Relaxed structures: PbO

In PbO, one Pb atom in 16 was replaced by Na, Pd or Re. All runs used one cell of 32 atoms, in which the atoms and the lattice relaxed.

PbO (Pbcm), relaxed in rVV10:
{"group": "Pbcm", "cell": {"a": 5.918, "b": 5.565, "c": 4.852}, "sites": [["O", "4d", 0.1426, 0.5865, 0.75], ["Pb", "4d", 0.2326, 0.5096, 0.25]]}

Na substituting for Pb in PbO (Pbcm), 1 in 16, spin-polarized, relaxed in rVV10:
32
Lattice="-6.0939 -5.7392 -4.8462 6.0939 5.7392 -4.8462 5.6804 -5.2984 4.8462" pbc="T T T"
O 0.856 -0.415 -8.481
O 0.765 -2.303 -6.064
Pb 1.385 -0.053 -6.072
Pb -1.471 -2.774 -6.045
O 0.66 -6.025 -3.635
Pb -1.534 -5.475 -3.635
Pb 4.268 -5.244 -3.635
O -1.027 -3.205 -3.635
O 4.628 -2.989 -3.635
Pb 1.257 -2.776 -3.635
Na 6.901 -2.497 -3.635
O 0.846 -0.493 -3.635
O 6.717 -0.15 -3.635
Pb 4.536 0.353 -3.635
O 5.123 2.599 -3.635
Pb 7.374 3.016 -3.635
Pb 4.472 -2.534 -1.278
Pb 7.301 0.04 -1.322
O 0.623 -7.929 -1.173
O -1.002 -5.038 -1.208
O 4.846 -4.803 -1.218
Pb -1.471 -2.774 -1.224
O 0.765 -2.303 -1.205
O 6.717 -2.19 -1.25
Pb 1.385 -0.053 -1.197
O 5.092 0.701 -1.215
Pb -1.622 -8.273 -1.145
Pb 1.207 -5.699 -1.101
Pb 4.324 -5.189 1.212
O 4.941 -2.97 1.212
Pb 7.178 -2.526 1.212
O 4.846 -4.803 3.641

Pd substituting for Pb in PbO (Pbcm), 1 in 16, relaxed in rVV10:
32
Lattice="-5.8474 -5.6739 -4.7823 5.8276 5.6896 -4.7723 5.9267 -5.7817 4.8022" pbc="T T T"
O 0.865 -0.572 -8.341
O 0.849 -2.282 -5.952
Pb 1.386 -0.008 -5.994
Pb 4.379 -3.124 -5.857
Pb -1.35 -2.933 -5.895
O 0.828 -6.423 -3.595
Pb -1.341 -5.673 -3.563
O 5.008 -3.694 -3.578
O -0.779 -3.417 -3.565
Pb 1.42 -2.73 -3.564
Pd 6.522 -2.263 -3.628
O 0.891 -0.507 -3.573
O 7.003 -0.227 -3.612
O 5.011 2.341 -3.562
Pb 4.57 -5.9 -3.519
Pb 4.602 0.082 -3.549
Pb 7.241 2.852 -3.535
O 6.614 -2.296 -1.57
Pb 1.457 -5.704 -1.227
O 5.092 -5.296 -1.158
O -0.745 -5.149 -1.202
Pb 4.49 -3.078 -1.198
Pb -1.363 -2.924 -1.208
O 0.855 -2.315 -1.181
O 5.129 0.517 -1.165
Pb 7.32 -0.153 -1.114
Pb 1.384 -0.059 -1.106
O 0.725 -7.946 -0.98
Pb 4.567 -5.792 1.229
O 5.061 -3.491 1.228
Pb 7.203 -2.919 1.47
O 5.088 -5.33 3.603

Pd substituting for Pb in PbO (Pbcm), 1 in 16, relaxed in r2SCAN+rVV10:
32
Lattice="-5.9428 -5.6692 -4.645 5.9303 5.6834 -4.643 5.8931 -5.6416 4.6631" pbc="T T T"
O 0.818 -0.599 -8.109
O 0.779 -2.244 -5.789
Pb 1.377 -0.037 -5.826
Pb 4.403 -3.02 -5.696
Pb -1.358 -2.89 -5.736
O 0.711 -6.357 -3.495
Pb -1.378 -5.577 -3.464
O 5.052 -3.611 -3.483
O -0.756 -3.386 -3.468
Pb 1.38 -2.708 -3.466
Pd 6.48 -2.159 -3.526
O 0.825 -0.543 -3.474
O 6.955 -0.174 -3.51
Pb 4.648 0.173 -3.452
O 5.137 2.366 -3.467
Pb 4.551 -5.75 -3.426
Pb 7.305 2.877 -3.44
O 6.554 -2.173 -1.505
Pb 1.392 -5.665 -1.182
O -0.739 -5.052 -1.169
Pb 4.495 -2.979 -1.173
Pb -1.366 -2.884 -1.173
O 5.119 -5.14 -1.132
O 0.784 -2.271 -1.148
Pb 1.372 -0.081 -1.078
Pb 7.347 -0.1 -1.094
O 5.225 0.614 -1.138
O 0.589 -7.837 -0.966
Pb 4.551 -5.627 1.19
O 5.108 -3.396 1.188
Pb 7.192 -2.809 1.417
O 5.111 -5.168 3.493

Re substituting for Pb in PbO (Pbcm), 1 in 16, spin-polarized, relaxed in rVV10:
32
Lattice="-5.9599 -5.8727 -4.6981 5.9599 5.8727 -4.6981 5.8131 -5.6793 4.6981" pbc="T T T"
O 0.593 -0.735 -8.222
Pb 1.309 -0.102 -6.009
O 0.694 -2.369 -5.864
Pb -1.529 -2.954 -5.763
Pb 4.506 -2.83 -5.675
O 0.679 -6.41 -3.524
Pb -1.602 -5.77 -3.524
Pb 4.218 -5.736 -3.524
O -4.055 -4.018 -3.524
O -0.836 -3.543 -3.524
Pb 1.32 -2.72 -3.524
Re 6.774 -2.346 -3.524
O 0.767 -0.479 -3.524
O 6.633 -0.467 -3.524
Pb 4.266 0.26 -3.524
O 4.915 2.406 -3.524
Pb 7.137 2.931 -3.524
Pb 4.506 -2.83 -1.372
O 6.745 -2.148 -1.413
Pb 1.24 -5.741 -1.286
Pb -1.529 -2.954 -1.284
O -0.986 -5.259 -1.161
O 4.946 -5.082 -1.249
O 0.694 -2.369 -1.184
O 4.974 0.614 -1.188
Pb 7.2 0.131 -1.063
Pb 1.309 -0.102 -1.038
O 0.785 -8.021 -0.936
Pb 4.411 -5.476 1.175
O 4.984 -3.232 1.175
Pb 7.184 -2.757 1.175
O 4.946 -5.082 3.598

Re substituting for Pb in PbO (Pbcm), 1 in 16, spin-polarized, relaxed in r2SCAN+rVV10:
32
Lattice="-5.8833 -5.7018 -4.5701 5.8833 5.7018 -4.5701 5.9153 -5.6935 4.5701" pbc="T T T"
O 0.584 -0.706 -7.998
Pb 1.31 -0.095 -5.836
O 0.672 -2.304 -5.707
Pb -1.469 -2.944 -5.632
Pb 4.568 -2.938 -5.483
O 0.72 -6.332 -3.428
Pb -1.483 -5.689 -3.428
Pb 4.35 -5.735 -3.428
O -0.771 -3.509 -3.428
Pb 1.32 -2.666 -3.428
Re 6.769 -2.401 -3.428
O 0.713 -0.498 -3.428
O 6.619 -0.537 -3.428
Pb 4.324 0.146 -3.428
O 4.974 2.237 -3.428
Pb 7.114 2.846 -3.428
Pb 4.568 -2.938 -1.372
O 6.735 -2.178 -1.352
Pb 1.327 -5.663 -1.254
O 5.115 -5.108 -1.195
Pb -1.469 -2.944 -1.223
O 5.046 0.526 -1.153
O -0.838 -5.175 -1.132
O 0.672 -2.304 -1.148
Pb 1.31 -0.095 -1.019
Pb 7.211 0.039 -1.031
O 0.852 -7.879 -0.934
O 1.878 -9.514 1.143
Pb 4.519 -5.51 1.143
O 5.082 -3.324 1.143
Pb 7.205 -2.797 1.143
O 5.115 -5.108 3.48
